Computed properties of Cs2TeO2F4 (C2/m)

The starting structure is a calculated one, made by putting other elements into a structure from the Materials Project or the Crystallography Open Database and relaxing it with the learned potential PET-OMat.

How was it computed?
Structure relaxed by HSE06 in our DFT code. Relaxed separately: r2SCAN (our DFT code) and the machine-learned potential SevenNet-l3i5.

Computing times, on virtual CPUs of a shared AMD EPYC server
Method | k-points | One run
HSE06 (our DFT code) | 5×5×5 | 82 s on 2 CPUs
HSE06 (VASP) | 3×3×3 | not given
r2SCAN (our DFT code) | 5×5×5 | 51 s on 1 CPU
r2SCAN+D4 (our DFT code) | 5×5×5 | 1.9 min on 1 CPU
MS-PBEl (VASP) | 5×5×5 | not given
HSE12s (our DFT code) | 3×3×3 | 42 s on 1 CPU
SevenNet-l3i5 | n/a | under 1 s on 1 CPU
One run is the wall time to compute the 9-atom cell from scratch, at fixed geometry with those k-points, plus any analysis of its bands, orbitals and charges, which differs between methods. Semilocal runs correct the energies, forces and stresses of HSE06 (VASP) for a coarse k-mesh, and a single run's time leaves them out.

Spin-orbit coupling is left out of the properties listed below, though the crystal holds Te.

What does the calculation predict?
Property | HSE06 | r2SCAN | SevenNet-l3i5
Band gap (eV) | 5.23 | 3.93 | n/a
Formation energy (eV/atom) | −2.110 | −2.257 | −2.098
Volume per atom (Å³) | 20.34 | 19.37 | 21.30
Bulk modulus (GPa) | n/a | n/a | 13
Harmonic-mean electron mass (m_e) | n/a | 0.855 | n/a
Shear modulus (GPa) | n/a | n/a | 4

In HSE06 the gap is direct; the valence edge is mainly O p; the conduction edge is mainly Te s and O p.

What is known of its stability?
At 0 K, PBEsol in our DFT code finds no imaginary vibration at the zone centre.

Where are the atoms?
The crystal is monoclinic (C2/m). Its primitive cell in POSCAR format:
Cs2TeO2F4
1.0
5.5388 -3.1734 0.0458
5.5388 3.1734 0.0458
-0.3507 0 5.2056
O F Te Cs
2 4 1 2
Direct
0.1435 0.1435 0.1795
0.8565 0.8565 0.8205
0.8389 0.2812 0.7821
0.1611 0.7188 0.2179
0.7188 0.1611 0.2179
0.2812 0.8389 0.7821
0 0 0
0.3213 0.3213 0.6973
0.6787 0.6787 0.3027

Te has 4 F at 1.95 and 2 O at 1.80 Å.